Relaxed structures: Hg2Zn5Te7

The amount of Al in Hg2Zn5Te7 was varied, by putting it in place of one Zn atom (site 3 of 5) in cells of 28 and 14 atoms. In each cell the atoms and the lattice relaxed.

Hg2Zn5Te7 (Cm), relaxed in PBEsol:
{"group": "Cm", "cell": {"a": 14.498, "b": 4.372, "c": 13.148, "beta": 95.83}, "sites": [["Hg", "2a", 0.3551, 0, 0.9207], ["Hg", "2a", 0.4268, 0.5, 0.225], ["Te", "2a", 0.0402, 0, 0.4099], ["Te", "2a", 0.1136, 0.5, 0.6818], ["Te", "2a", 0.1708, 0, 0.9659], ["Te", "2a", 0.238, 0.5, 0.2525], ["Te", "2a", 0.3225, 0, 0.5305], ["Te", "2a", 0.3977, 0.5, 0.8021], ["Te", "2a", 0.4678, 0, 0.1057], ["Zn", "2a", 0.0022, 0.5, 0.5099], ["Zn", "2a", 0.0764, 0, 0.7837], ["Zn", "2a", 0.1418, 0.5, 0.0711], ["Zn", "2a", 0.2112, 0, 0.3586], ["Zn", "2a", 0.2859, 0.5, 0.6325]]}

Hg2Zn5Te7 (Cm), relaxed in r2SCAN+D3(BJ)-ATM:
{"group": "Cm", "cell": {"a": 14.555, "b": 4.384, "c": 13.203, "beta": 95.86}, "sites": [["Hg", "2a", 0.3548, 0, 0.9206], ["Hg", "2a", 0.4266, 0.5, 0.2257], ["Te", "2a", 0.0404, 0, 0.4104], ["Te", "2a", 0.114, 0.5, 0.6819], ["Te", "2a", 0.1706, 0, 0.966], ["Te", "2a", 0.2376, 0.5, 0.2524], ["Te", "2a", 0.3227, 0, 0.5301], ["Te", "2a", 0.398, 0.5, 0.8016], ["Te", "2a", 0.4677, 0, 0.1057], ["Zn", "2a", 0.0024, 0.5, 0.5103], ["Zn", "2a", 0.0766, 0, 0.7836], ["Zn", "2a", 0.1414, 0.5, 0.071], ["Zn", "2a", 0.2112, 0, 0.3585], ["Zn", "2a", 0.2861, 0.5, 0.6323]]}

Hg2Zn5Te7 (Cm), relaxed in HSE06:
{"group": "Cm", "cell": {"a": 14.673, "b": 4.426, "c": 13.3, "beta": 95.84}, "sites": [["Hg", "2a", 0.3553, 0, 0.9215], ["Hg", "2a", 0.4271, 0.5, 0.2235], ["Te", "2a", 0.0397, 0, 0.4081], ["Te", "2a", 0.1127, 0.5, 0.6813], ["Te", "2a", 0.1716, 0, 0.9657], ["Te", "2a", 0.2393, 0.5, 0.2525], ["Te", "2a", 0.3223, 0, 0.5313], ["Te", "2a", 0.3971, 0.5, 0.8042], ["Te", "2a", 0.4678, 0, 0.1059], ["Zn", "2a", 0.0019, 0.5, 0.5086], ["Zn", "2a", 0.0757, 0, 0.7837], ["Zn", "2a", 0.142, 0.5, 0.0711], ["Zn", "2a", 0.2115, 0, 0.3586], ["Zn", "2a", 0.2859, 0.5, 0.6338]]}

Al substituting for Zn (site 3 of 5) in Hg2Zn5Te7 (Cm), 10% Al, relaxed in r2SCAN:
28
Lattice="-7.3652 2.2263 0.0384 -0.0238 8.8256 0.0584 1.369 4.3218 -13.2627" pbc="T T T"
Te -1.191 8.711 -12.766
Te -1.225 13.132 -12.739
Hg -3.966 8.857 -12.196
Hg -3.997 13.224 -12.126
Te -4.775 6.603 -10.601
Te -4.806 10.997 -10.544
Zn -0.035 4.311 -10.415
Zn -0.062 8.789 -10.368
Te -0.792 6.535 -9.028
Te -0.808 10.96 -8.992
Zn -3.426 6.539 -8.362
Zn -3.402 11.029 -8.341
Te -4.04 4.357 -6.975
Te -4.068 8.774 -6.974
Al 0.618 6.553 -6.763
Zn 0.639 10.975 -6.776
Te -0.02 4.352 -5.417
Te -0.073 8.743 -5.428
Zn -2.619 4.397 -4.718
Zn -2.655 8.758 -4.662
Te -3.074 2.16 -3.346
Te -3.152 6.564 -3.276
Hg -5.905 11.087 -2.912
Hg -5.955 6.671 -2.816
Te -6.755 4.4 -1.36
Te -6.759 8.884 -1.32
Zn -1.962 2.193 -0.904
Zn -1.966 6.61 -0.866

Al substituting for Zn (site 3 of 5) in Hg2Zn5Te7 (Cm), 10% Al, relaxed in PBEsol:
28
Lattice="-7.3103 2.2072 0.0266 -0.0189 8.7658 0.0405 1.3486 4.3192 -13.1285" pbc="T T T"
Te -1.203 8.689 -12.65
Te -1.218 13.082 -12.629
Hg -3.953 8.763 -12.089
Hg -3.961 13.13 -12.029
Te -4.742 6.556 -10.509
Te -4.764 10.92 -10.483
Zn -0.04 4.308 -10.302
Zn -0.059 8.753 -10.278
Te -0.785 6.522 -8.953
Te -0.795 10.907 -8.919
Zn -3.387 6.516 -8.287
Zn -3.37 10.962 -8.286
Te -4.01 4.343 -6.926
Te -4.016 8.734 -6.922
Al 0.622 6.536 -6.69
Zn 0.643 10.921 -6.72
Te -0.033 4.331 -5.361
Te -0.065 8.729 -5.354
Zn -2.614 4.382 -4.682
Zn -2.634 8.726 -4.629
Te -3.084 2.169 -3.309
Te -3.135 6.54 -3.26
Hg -5.88 10.973 -2.872
Hg -5.91 6.617 -2.842
Te -6.71 4.379 -1.374
Te -6.717 8.794 -1.322
Zn -1.956 2.189 -0.904
Zn -1.967 6.575 -0.872

Al substituting for Zn (site 3 of 5) in Hg2Zn5Te7 (Cm), 10% Al, relaxed in r2SCAN+D3(BJ)-ATM:
28
Lattice="-7.3289 2.2141 0.0379 -0.0227 8.7807 0.0619 1.3605 4.2942 -13.2002" pbc="T T T"
Te -1.178 8.66 -12.705
Te -1.228 13.054 -12.677
Hg -3.937 8.827 -12.138
Hg -3.99 13.15 -12.065
Te -4.751 6.574 -10.554
Te -4.786 10.94 -10.48
Zn -0.036 4.283 -10.371
Zn -0.068 8.737 -10.312
Te -0.795 6.49 -8.991
Te -0.805 10.901 -8.946
Zn -3.412 6.498 -8.321
Zn -3.38 10.972 -8.29
Te -4.021 4.331 -6.933
Te -4.046 8.725 -6.939
Al 0.616 6.51 -6.738
Zn 0.634 10.914 -6.738
Te -0.013 4.324 -5.384
Te -0.082 8.688 -5.413
Zn -2.599 4.373 -4.691
Zn -2.649 8.703 -4.636
Te -3.044 2.143 -3.33
Te -3.145 6.523 -3.254
Hg -5.863 11.051 -2.936
Hg -5.938 6.634 -2.781
Te -6.722 4.364 -1.346
Te -6.721 8.861 -1.32
Zn -1.956 2.176 -0.893
Zn -1.951 6.575 -0.863

Al substituting for Zn (site 3 of 5) in Hg2Zn5Te7 (Cm), 10% Al, relaxed in HSE06:
28
Lattice="-7.367 2.2263 0.0152 -0.0065 8.8832 0.0159 1.356 4.4168 -13.3256" pbc="T T T"
Te -1.216 8.843 -12.856
Te -1.208 13.3 -12.843
Hg -3.998 8.883 -12.285
Hg -3.982 13.318 -12.245
Te -4.754 6.656 -10.683
Te -4.775 11.089 -10.682
Zn -0.029 4.39 -10.461
Zn -0.045 8.896 -10.459
Te -0.758 6.641 -9.072
Te -0.782 11.081 -9.078
Zn -3.408 6.624 -8.422
Zn -3.395 11.127 -8.443
Te -4.038 4.425 -7.043
Te -4.069 8.875 -7.047
Al 0.621 6.648 -6.788
Zn 0.651 11.092 -6.839
Te -0.024 4.436 -5.455
Te -0.063 8.856 -5.472
Zn -2.641 4.453 -4.756
Zn -2.661 8.853 -4.717
Te -3.126 2.214 -3.372
Te -3.168 6.645 -3.326
Hg -5.974 6.693 -2.897
Hg -5.946 11.102 -2.943
Te -6.738 4.438 -1.411
Te -6.74 8.901 -1.365
Zn -1.963 2.216 -0.937
Zn -1.969 6.656 -0.906

Al substituting for Zn (site 3 of 5) in Hg2Zn5Te7 (Cm), 20% Al, relaxed in r2SCAN:
14
Lattice="0 -4.5104 0 7.3289 2.2552 -0.0056 -1.3427 0 13.231" pbc="T T T"
Te 4.791 -2.255 0.433
Hg 2.005 -2.255 1.049
Te 1.227 0 2.624
Zn 5.937 -2.255 2.823
Te 5.191 0 4.171
Zn 2.563 0 4.859
Te 1.932 -2.255 6.221
Al 6.565 0 6.468
Te 5.959 -2.255 7.738
Zn 3.36 -2.255 8.523
Te 2.926 0 9.87
Hg 0.113 0 10.348
Te -0.714 -2.255 11.818
Zn 4.048 0 12.323

Al substituting for Zn (site 3 of 5) in Hg2Zn5Te7 (Cm), 20% Al, relaxed in PBEsol:
14
Lattice="0 -4.4828 0 7.272 2.2414 -0.0059 -1.3329 0 13.0737" pbc="T T T"
Te 4.751 -2.241 0.423
Hg 1.998 -2.241 1.038
Te 1.224 0 2.57
Zn 5.894 -2.241 2.795
Te 5.152 0 4.109
Zn 2.552 0 4.8
Te 1.936 -2.241 6.137
Al 6.525 0 6.396
Te 5.915 -2.241 7.683
Zn 3.328 -2.241 8.425
Te 2.881 0 9.752
Hg 0.106 0 10.23
Te -0.717 -2.241 11.672
Zn 4 0 12.174

Al substituting for Zn (site 3 of 5) in Hg2Zn5Te7 (Cm), 20% Al, relaxed in r2SCAN+D3(BJ)-ATM:
14
Lattice="0 -4.4894 0 7.2908 2.2447 -0.001 -1.3274 0 13.1586" pbc="T T T"
Te 4.769 -2.245 0.433
Hg 1.995 -2.245 1.046
Te 1.223 0 2.615
Zn 5.905 -2.245 2.812
Te 5.164 0 4.147
Zn 2.553 0 4.843
Te 1.928 -2.245 6.194
Al 6.534 0 6.432
Te 5.93 -2.245 7.697
Zn 3.348 -2.245 8.485
Te 2.922 0 9.821
Hg 0.116 0 10.276
Te -0.7 -2.245 11.751
Zn 4.035 0 12.26
